Crystal record: La3Bi2S (P-3m1)

The starting structure is a calculated one from the Open Quantum Materials Database.

Our DFT code relaxed the cell in r2SCAN, with our DFT code's soft PAW datasets, plane waves to 500 eV, Gaussian smearing of 0.1 eV. That geometry also served for the hybrid HSE06 (our DFT code). A copy was also relaxed with PBEsol (our DFT code) and the machine-learned potential MACE-MPA-0.

Computing times, on virtual CPUs of a shared AMD EPYC server
Method | k-points | One run
r2SCAN (our DFT code) | 10×10×4 | 40 s on 1 CPU
r2SCAN (VASP) | 10×10×4 | not given
PBEsol (our DFT code) | 10×10×4 | 33 s on 1 CPU
SCAN+rVV10 (VASP) | 10×10×4 | not given
r2SCAN+SOC (our DFT code) | 10×10×4 | 74 s on 2 CPUs
HSE06 (our DFT code) | 10×10×4 | 45 s on 8 CPUs
HISS (our DFT code) | 10×10×4 | 51 s on 8 CPUs
MACE-MPA-0 | n/a | under 1 s on 1 CPU
One run is the wall time to compute the 6-atom cell from scratch, at fixed geometry with those k-points, plus any analysis of its bands, orbitals and charges, which differs between methods.

The formation energy's elemental references include the S8 molecule. HSE06 tends to make a metal's bands too wide and its moments too large, so a GGA is often nearer to measurement. The density of states is a broadened average over interpolated bands, and can be 20% or more from the value at the Fermi level itself.

Property | r2SCAN | HSE06 | PBEsol | MACE-MPA-0
Formation energy (eV/atom) | −1.639 | n/a | −1.406 | −1.384
Volume per atom (Å³) | 32.86 | n/a | 31.37 | 32.71
Bulk modulus (GPa) | n/a | n/a | 62 | 51
Density of states at E_F (states/eV per atom) | 0.38 | 0.31 | 0.39 | n/a
Shear modulus (GPa) | n/a | n/a | 33 | 27
Debye temperature from elasticity (K) | n/a | n/a | 218 | 200
Highest phonon at Γ (cm⁻¹) | n/a | n/a | 211 | 190

It has no band gap in r2SCAN, and the states at the Fermi level are mainly La d. It has none in HSE06 or HISS either.

At 0 K, PBEsol finds no imaginary vibration at the zone centre.

The crystal is trigonal (P-3m1). Its primitive cell in JSON:
{"lattice_angstrom": [[2.2669, -3.9263, 0.0], [2.2669, 3.9263, 0.0], [0.0, 0.0, 11.0742]], "species": ["S", "La", "La", "La", "Bi", "Bi"], "fractional": [[0.0, 0.0, 0.5], [0.0, 0.0, 0.0], [0.6667, 0.3333, 0.3561], [0.3333, 0.6667, 0.6439], [0.6667, 0.3333, 0.8209], [0.3333, 0.6667, 0.1791]]}